Relaxed structures: Ga3Al2P5

In Ga3Al2P5, a fraction x of the Ga atoms was replaced by In. Every composition used one cell of 20 atoms with 6 of these sites, and the atoms and the lattice relaxed.

In2GaAl2P5 (Cm), relaxed in PBEsol (VASP):
{"group": "Cm", "cell": {"a": 6.881, "b": 3.984, "c": 16.413, "beta": 97.95}, "sites": [["Al", "2a", 0.2986, 0.5, 0.3952], ["Al", "2a", 0.4013, 0, 0.2043], ["Ga", "2a", 0.1004, 0.5, 0.7999], ["In", "2a", 0.0011, 0, 0.003], ["In", "2a", 0.1995, 0, 0.5988], ["P", "2a", 0.0528, 0, 0.1595], ["P", "2a", 0.148, 0.5, 0.9442], ["P", "2a", 0.252, 0, 0.755], ["P", "2a", 0.3463, 0.5, 0.5398], ["P", "2a", 0.4501, 0, 0.3501]]}

In3Al2P5 (Cm), relaxed in PBEsol (VASP):
{"group": "Cm", "cell": {"a": 6.989, "b": 4.047, "c": 16.663, "beta": 97.96}, "sites": [["Al", "2a", 0.2981, 0.5, 0.3932], ["Al", "2a", 0.4023, 0, 0.2067], ["In", "2a", 0.0031, 0, 0.0096], ["In", "2a", 0.1, 0.5, 0.8003], ["In", "2a", 0.1972, 0, 0.5914], ["P", "2a", 0.0546, 0, 0.1642], ["P", "2a", 0.151, 0.5, 0.9537], ["P", "2a", 0.248, 0, 0.7447], ["P", "2a", 0.3452, 0.5, 0.5358], ["P", "2a", 0.4504, 0, 0.3505]]}
